Orthorhombic K2PtI3Br from first principles

K2PtI3Br was built from K2PtBr4 (P4/mmm) by replacing 75% of the Br by I in an ordered pattern.

Method
We optimised the atoms and lattice with plane-wave PBEsol in VASP, keeping the symmetry. We then ran TPSS (VASP) on the result. For comparison we relaxed it with the machine-learned potential MACE-MPA-0+D3(BJ).

Computing times, on virtual CPUs of a shared Intel Xeon server
Method | k-points | One run
PBEsol (VASP) | 4×4×6 | 2 min on 1 CPU
TPSS (VASP) | 4×4×6 | 34 min on 1 CPU
MACE-MPA-0+D3(BJ) | n/a | under 1 s on 1 CPU
One run is the wall time to compute the 7-atom cell from scratch, at fixed geometry with those k-points, plus any analysis of its bands, orbitals and charges, which differs between methods.

Spin-orbit coupling is left out of the properties listed below, though the crystal holds I and Pt. The formation energy's elemental references include the Br2 molecule and the I2 molecule.

Structure
The crystal is orthorhombic (Amm2). Its primitive cell in extended XYZ format, in Å:
7
Lattice="7.7363 -0.2739 0 -0.2739 7.7363 0 0 0 4.5422" pbc="T T T"
K -0.033 3.986 2.271
K 3.476 7.495 2.271
I 5.637 5.607 0
I 1.855 1.825 0
I 5.934 1.528 0
Br 1.492 5.97 0
Pt -0.255 7.717 0

K has 2 Br at 3.38 and 6 I at 3.61 to 3.66 Å; Pt has 1 Br at 2.47 and 3 I at 2.58 to 2.60 Å.

Properties
Band gap (eV): PBEsol gives 1.10, TPSS gives 1.33
Formation energy (eV/atom): PBEsol gives −1.094, MACE-MPA-0+D3(BJ) gives −1.200
Volume per atom (Å³): PBEsol gives 38.79, MACE-MPA-0+D3(BJ) gives 38.98
Bulk modulus (GPa): PBEsol gives 10, MACE-MPA-0+D3(BJ) gives 12
Harmonic-mean electron mass (m_e): PBEsol gives 0.548, TPSS gives 0.586
Shear modulus (GPa): PBEsol gives 6, MACE-MPA-0+D3(BJ) gives 7

In PBEsol the gap is nearly direct; the valence edge is mainly Pt d and I p; the conduction edge is mainly Pt d and I p.

Stability
At 0 K, PBEsol finds no imaginary vibration at the zone centre.